Tetragonal WMo2Re from first principles

WMo2Re was derived from WMo2Cr (P4/mmm) by replacing Cr by Re.

How was it computed?
r2SCAN: meta-GGA DFT (VASP), gave the structure
HSE06: hybrid DFT (VASP), at the r2SCAN geometry
PBEsol+SOC: all-electron DFT (FLEUR), at the r2SCAN geometry
RPA@r2SCAN: random-phase approximation (VASP), at the r2SCAN geometry

Computing times, on virtual CPUs of a shared Intel Xeon server
Method | k-points | One run
r2SCAN (VASP) | 13×13×6 | not given
PBEsol+SOC (FLEUR) | 13×13×6 | 25 min on 2 CPUs
v2-sregTM (VASP) | 13×13×6 | not given
SCAN (VASP) | 13×13×6 | not given
HSE06 (VASP) | 10×10×6 | not given
RPA@r2SCAN (VASP) | n/a | not given
PBEsol+DMFT (w2dynamics) | 18×18×10 | not given
One run is the wall time to compute the 4-atom cell from scratch, at fixed geometry with those k-points, plus any analysis of its bands, orbitals and charges, which differs between methods. HSE06 (VASP) takes its exact exchange from every second k-point along each axis. The RPA's time for a cell covers about twenty starts of its program, on the primitive cell and several k-meshes, which count as one run. DMFT's k-points and times are for primitive cells, which can have fewer atoms, and one run covers its bands and all the iterations of its loop.

The RPA's numerical error is about 5 meV per atom in a crystal with a clear gap and 15 in one without, or at times three times that, so it doesn't resolve smaller differences. The Fermi velocity is from interpolated bands, which at times puts it 10 to 20% too low. HSE06 tends to make a metal's bands too wide and its moments too large, so a GGA is often nearer to measurement. The density of states is a broadened average over interpolated bands, and can be 20% or more from the value at the Fermi level itself.

Where are the atoms?
The crystal is tetragonal (P4/mmm). Its primitive cell in extended XYZ format, in Å:
4
Lattice="3.1426 0 0 0 3.1426 0 0 0 6.2927" pbc="T T T"
Re 0 0 3.146
Mo 1.571 1.571 1.573
Mo 1.571 1.571 4.72
W 0 0 0

What does the calculation predict?
Property | Method and value
Formation energy (eV/atom) | r2SCAN gives 0.039, RPA@r2SCAN gives 0.057
Volume per atom (Å³) | r2SCAN gives 15.54
Density of states at E_F (states/eV per atom) | r2SCAN gives 0.84, HSE06 gives 0.59, PBEsol+SOC gives 0.89
Mean Fermi velocity (10⁵ m/s) | r2SCAN gives 4.5, HSE06 gives 6.0, PBEsol+SOC gives 4.0

It has no band gap in r2SCAN, and the states at the Fermi level are mainly Mo d and Re d. It has none in HSE06 either. With 17×17×8 k-points in place of 13×13×6, r2SCAN gives a mean Fermi velocity of 5.2 × 10⁵ m/s. Dynamical mean-field theory (PBEsol+DMFT in w2dynamics; U = 3.2 eV and J = 0.53 eV on Mo d) describes the paramagnet at 600 K. Such results depend on U and J. The paramagnet is a Fermi liquid. It has a mass enhancement of 1.1 and no large unscreened d moment.

What is known of its stability?
At 0 K, LDA in the program GPAW finds no imaginary vibration at the zone centre. In r2SCAN it is unstable against its elements.